Crystal record: BaMgInGa2 (F222)

BaMgInGa2 was built from BaMgZnGa2 (I-4m2) by rearranging the Mg and Zn atoms into a pattern of space group F222, then replacing Zn by In.

How was it computed?
We optimised the atoms and lattice with plane-wave r2SCAN in VASP, keeping the symmetry. We then ran vdW-DF2 (VASP) on the result. For comparison we relaxed it with PBEsol (VASP) and the machine-learned potential PET-OMat-S.

Computing times, on virtual CPUs of a shared Intel Xeon server
Method | k-points | One run
r2SCAN (VASP) | 6×6×6 | 14 min on 16 CPUs
PBEsol (VASP) | 6×6×6 | 5.7 min on 16 CPUs
vdW-DF2 (VASP) | 6×6×6 | 6.5 min on 8 CPUs
PET-OMat-S | n/a | under 1 s on 1 CPU
One run is the wall time to compute the 15-atom cell from scratch, at fixed geometry with those k-points, plus any analysis of its bands, orbitals and charges, which differs between methods.

vdW-DF2 is the second nonlocal van der Waals functional, made for molecules. The density of states is a broadened average over interpolated bands, and can be 20% or more from the value at the Fermi level itself.

Where are the atoms?
data_BaMgInGa2
_symmetry_space_group_name_H-M 'F222'
_symmetry_Int_Tables_number 22
_cell_length_a 6.562
_cell_length_b 11.691
_cell_length_c 19.851
_cell_angle_alpha 90
_cell_angle_beta 90
_cell_angle_gamma 90
loop_
_atom_site_label
_atom_site_fract_x
_atom_site_fract_y
_atom_site_fract_z
Mg1 0.25 0.25 0.0834
In1 0.25 0.25 0.75
In2 0.25 0.25 0.5816
Mg2 0.25 0.25 0.25
Ga1 0 0.3903 0
Ga2 0.0071 0.1113 0.1662
Ba1 0 0 0.3331
Ba2 0 0 0

What does the calculation predict?
Property | Method and value
Formation energy (eV/atom) | r2SCAN gives −0.490, PBEsol gives −0.437, PET-OMat-S gives −0.399
Volume per atom (Å³) | r2SCAN gives 25.38, PBEsol gives 24.68, PET-OMat-S gives 26.20
Bulk modulus (GPa) | PET-OMat-S gives 39
Density of states within 0.4 eV of E_F (states/eV per atom) | r2SCAN gives 0.31, PBEsol gives 0.35, vdW-DF2 gives 0.36

It has no band gap in r2SCAN.

What is known of its stability?
At 0 K, PET-OMat-S finds no imaginary vibration in a supercell of 60 atoms.